Relaxed structures: BaSrTi2O6

In BaSrTi2O6, one O atom in 24 (site 2 of 4) was replaced by N, F or P. All runs used one cell of 40 atoms, in which the atoms and the lattice relaxed.

N substituting for O (site 2 of 4) in BaSrTi2O6 (P4mm), 1 in 24, spin-polarized, relaxed in PBE (Quantum ESPRESSO):
{"group": "I4mm", "cell": {"a": 7.945, "c": 16.304}, "sites": [["Ba", "8c", 0.2496, 0.2496, 0.3961], ["N", "2a", 0, 0, 0.1428], ["O", "2a", 0, 0, 0.3881], ["O", "2a", 0, 0, 0.6387], ["O", "2a", 0, 0, 0.884], ["O", "4b", 0, 0.5, 0.1398], ["O", "4b", 0, 0.5, 0.3858], ["O", "8d", 0, 0.2503, 0.7602], ["O", "8d", 0, 0.2505, 0.0199], ["O", "8d", 0, 0.2506, 0.5195], ["O", "8d", 0, 0.251, 0.2616], ["Sr", "8c", 0.2476, 0.2476, 0.6478], ["Ti", "2a", 0, 0, 0.0286], ["Ti", "2a", 0, 0, 0.2696], ["Ti", "2a", 0, 0, 0.526], ["Ti", "2a", 0, 0, 0.7709], ["Ti", "4b", 0, 0.5, 0.0284], ["Ti", "4b", 0, 0.5, 0.2715]]}

F substituting for O (site 2 of 4) in BaSrTi2O6 (P4mm), 1 in 24, spin-polarized, relaxed in PBE (Quantum ESPRESSO):
{"group": "I4mm", "cell": {"a": 7.956, "c": 16.107}, "sites": [["Ba", "8c", 0.25, 0.25, 0.3938], ["F", "2a", 0, 0, 0.1422], ["O", "2a", 0, 0, 0.3905], ["O", "2a", 0, 0, 0.6424], ["O", "2a", 0, 0, 0.8941], ["O", "4b", 0, 0.5, 0.1418], ["O", "4b", 0, 0.5, 0.389], ["O", "8d", 0, 0.2474, 0.2615], ["O", "8d", 0, 0.2478, 0.0227], ["O", "8d", 0, 0.2493, 0.7633], ["O", "8d", 0, 0.2496, 0.5213], ["Sr", "8c", 0.2495, 0.2495, 0.6445], ["Ti", "2a", 0, 0, 0.0101], ["Ti", "2a", 0, 0, 0.2752], ["Ti", "2a", 0, 0, 0.5239], ["Ti", "2a", 0, 0, 0.7623], ["Ti", "4b", 0, 0.5, 0.0256], ["Ti", "4b", 0, 0.5, 0.269]]}

P substituting for O (site 2 of 4) in BaSrTi2O6 (P4mm), 1 in 24, spin-polarized, relaxed in PBE (Quantum ESPRESSO):
{"group": "I4mm", "cell": {"a": 7.899, "c": 17.331}, "sites": [["Ba", "8c", 0.2455, 0.2455, 0.3992], ["O", "2a", 0, 0, 0.3886], ["O", "2a", 0, 0, 0.6377], ["O", "2a", 0, 0, 0.881], ["O", "4b", 0, 0.5, 0.1354], ["O", "4b", 0, 0.5, 0.3801], ["O", "8d", 0, 0.2483, 0.7591], ["O", "8d", 0, 0.2491, 0.5204], ["O", "8d", 0, 0.2516, 0.2671], ["O", "8d", 0, 0.2536, 0.0071], ["P", "2a", 0, 0, 0.1393], ["Sr", "8c", 0.2379, 0.2379, 0.6553], ["Ti", "2a", 0, 0, 0.0084], ["Ti", "2a", 0, 0, 0.2804], ["Ti", "2a", 0, 0, 0.5316], ["Ti", "2a", 0, 0, 0.775], ["Ti", "4b", 0, 0.5, 0.0309], ["Ti", "4b", 0, 0.5, 0.2762]]}
